Relaxed structures: SrSn2Se3

In SrSn2Se3, every Sn atom was replaced by Ge or Pb. Each began in the structure of SrSn2Se3, and the atoms and the lattice relaxed within its symmetry.

SrSn2Se3 (Immm), relaxed in LDA (GPAW):
{"group": "Immm", "cell": {"a": 4.234, "b": 5.981, "c": 12.758}, "sites": [["Se", "2d", 0, 0.5, 0], ["Se", "4j", 0, 0.5, 0.3283], ["Sn", "4i", 0, 0, 0.3347], ["Sr", "2a", 0, 0, 0]]}

SrSn2Se3 (Immm), relaxed in revTPSS (VASP):
{"group": "Immm", "cell": {"a": 4.318, "b": 6.095, "c": 12.995}, "sites": [["Se", "2d", 0, 0.5, 0], ["Se", "4j", 0, 0.5, 0.3284], ["Sn", "4i", 0, 0, 0.3343], ["Sr", "2a", 0, 0, 0]]}

SrSn2Se3 (Immm), relaxed in OFR2 (VASP):
{"group": "Immm", "cell": {"a": 4.282, "b": 6.046, "c": 12.887}, "sites": [["Se", "2d", 0, 0.5, 0], ["Se", "4j", 0, 0.5, 0.3284], ["Sn", "4i", 0, 0, 0.3344], ["Sr", "2a", 0, 0, 0]]}

SrGe2Se3 (Immm), unstable to distortion according to a learned potential, relaxed in HSE06 (VASP):
{"group": "Immm", "cell": {"a": 4.126, "b": 5.878, "c": 12.529}, "sites": [["Ge", "4i", 0, 0, 0.3334], ["Se", "2d", 0, 0.5, 0], ["Se", "4j", 0, 0.5, 0.3178], ["Sr", "2a", 0, 0, 0]]}

SrGe2Se3 (Immm), unstable to distortion according to a learned potential, relaxed in PBEsol (VASP):
{"group": "Immm", "cell": {"a": 4.083, "b": 5.823, "c": 12.405}, "sites": [["Ge", "4i", 0, 0, 0.3346], ["Se", "2d", 0, 0.5, 0], ["Se", "4j", 0, 0.5, 0.3178], ["Sr", "2a", 0, 0, 0]]}

SrGe2Se3 (Immm), unstable to distortion according to a learned potential, relaxed in r2SCAN (VASP):
{"group": "Immm", "cell": {"a": 4.131, "b": 5.89, "c": 12.541}, "sites": [["Ge", "4i", 0, 0, 0.3335], ["Se", "2d", 0, 0.5, 0], ["Se", "4j", 0, 0.5, 0.3178], ["Sr", "2a", 0, 0, 0]]}

SrGe2Se3 (Immm), unstable to distortion according to a learned potential, relaxed in LDA (GPAW):
{"group": "Immm", "cell": {"a": 4.039, "b": 5.767, "c": 12.287}, "sites": [["Ge", "4i", 0, 0, 0.3348], ["Se", "2d", 0, 0.5, 0], ["Se", "4j", 0, 0.5, 0.318], ["Sr", "2a", 0, 0, 0]]}

SrGe2Se3 (Immm), unstable to distortion according to a learned potential, relaxed in revTPSS (VASP):
{"group": "Immm", "cell": {"a": 4.079, "b": 5.819, "c": 12.387}, "sites": [["Ge", "4i", 0, 0, 0.3349], ["Se", "2d", 0, 0.5, 0], ["Se", "4j", 0, 0.5, 0.3177], ["Sr", "2a", 0, 0, 0]]}

SrGe2Se3 (Immm), unstable to distortion according to a learned potential, relaxed in OFR2 (VASP):
{"group": "Immm", "cell": {"a": 4.092, "b": 5.831, "c": 12.413}, "sites": [["Ge", "4i", 0, 0, 0.3343], ["Se", "2d", 0, 0.5, 0], ["Se", "4j", 0, 0.5, 0.318], ["Sr", "2a", 0, 0, 0]]}

SrPb2Se3 (Immm), relaxed in r2SCAN (VASP):
{"group": "Immm", "cell": {"a": 4.398, "b": 6.209, "c": 13.208}, "sites": [["Pb", "4i", 0, 0, 0.3333], ["Se", "2d", 0, 0.5, 0], ["Se", "4j", 0, 0.5, 0.3323], ["Sr", "2a", 0, 0, 0]]}

SrPb2Se3 (Immm), relaxed in LDA (GPAW):
{"group": "Immm", "cell": {"a": 4.296, "b": 6.067, "c": 12.913}, "sites": [["Pb", "4i", 0, 0, 0.3338], ["Se", "2d", 0, 0.5, 0], ["Se", "4j", 0, 0.5, 0.332], ["Sr", "2a", 0, 0, 0]]}

SrPb2Se3 (Immm), relaxed in revTPSS (VASP):
{"group": "Immm", "cell": {"a": 4.39, "b": 6.199, "c": 13.195}, "sites": [["Pb", "4i", 0, 0, 0.3334], ["Se", "2d", 0, 0.5, 0], ["Se", "4j", 0, 0.5, 0.3323], ["Sr", "2a", 0, 0, 0]]}

SrPb2Se3 (Immm), relaxed in OFR2 (VASP):
{"group": "Immm", "cell": {"a": 4.349, "b": 6.14, "c": 13.062}, "sites": [["Pb", "4i", 0, 0, 0.3335], ["Se", "2d", 0, 0.5, 0], ["Se", "4j", 0, 0.5, 0.3323], ["Sr", "2a", 0, 0, 0]]}

SrGe2Se3 (Immm), held on the lattice of SrSn2Se3, relaxed in HSE06 (VASP):
{"group": "Immm", "cell": {"a": 4.329, "b": 6.101, "c": 13.018}, "sites": [["Ge", "4i", 0, 0, 0.33], ["Se", "2d", 0, 0.5, 0], ["Se", "4j", 0, 0.5, 0.3167], ["Sr", "2a", 0, 0, 0]]}

SrGe2Se3 (Immm), held on the lattice of SrSn2Se3, relaxed in PBEsol (VASP):
{"group": "Immm", "cell": {"a": 4.28, "b": 6.043, "c": 12.888}, "sites": [["Ge", "4i", 0, 0, 0.3318], ["Se", "2d", 0, 0.5, 0], ["Se", "4j", 0, 0.5, 0.3168], ["Sr", "2a", 0, 0, 0]]}

SrGe2Se3 (Immm), held on the lattice of SrSn2Se3, relaxed in r2SCAN (VASP):
{"group": "Immm", "cell": {"a": 4.332, "b": 6.113, "c": 13.028}, "sites": [["Ge", "4i", 0, 0, 0.3303], ["Se", "2d", 0, 0.5, 0], ["Se", "4j", 0, 0.5, 0.317], ["Sr", "2a", 0, 0, 0]]}

SrGe2Se3 (Immm), held on the lattice of SrSn2Se3, relaxed in LDA (GPAW):
{"group": "Immm", "cell": {"a": 4.234, "b": 5.981, "c": 12.758}, "sites": [["Ge", "4i", 0, 0, 0.3321], ["Se", "2d", 0, 0.5, 0], ["Se", "4j", 0, 0.5, 0.3173], ["Sr", "2a", 0, 0, 0]]}

SrGe2Se3 (Immm), held on the lattice of SrSn2Se3, relaxed in revTPSS (VASP):
{"group": "Immm", "cell": {"a": 4.318, "b": 6.095, "c": 12.995}, "sites": [["Ge", "4i", 0, 0, 0.3313], ["Se", "2d", 0, 0.5, 0], ["Se", "4j", 0, 0.5, 0.3169], ["Sr", "2a", 0, 0, 0]]}

SrGe2Se3 (Immm), held on the lattice of SrSn2Se3, relaxed in OFR2 (VASP):
{"group": "Immm", "cell": {"a": 4.282, "b": 6.045, "c": 12.886}, "sites": [["Ge", "4i", 0, 0, 0.3315], ["Se", "2d", 0, 0.5, 0], ["Se", "4j", 0, 0.5, 0.3172], ["Sr", "2a", 0, 0, 0]]}
